Relaxed structures: VW2Si6

In VW2Si6, a fraction x of the Si atoms was replaced by Ge. Every composition used one cell of 9 atoms with 6 of these sites, and the atoms and the lattice relaxed.

VW2Si3Ge3 (Cm), relaxed in PBEsol:
{"group": "Cm", "cell": {"a": 12.133, "b": 4.567, "c": 4.601, "beta": 101.43}, "sites": [["Ge", "2a", 0.1077, 0, 0.0539], ["Ge", "2a", 0.2827, 0.5, 0.3928], ["Ge", "2a", 0.4451, 0, 0.7149], ["Si", "2a", 0.0544, 0.5, 0.2875], ["Si", "2a", 0.2168, 0, 0.6118], ["Si", "2a", 0.3902, 0.5, 0.9516], ["V", "2a", 0.001, 0, 0.4969], ["W", "2a", 0.1681, 0.5, 0.8305], ["W", "2a", 0.334, 0, 0.16]]}
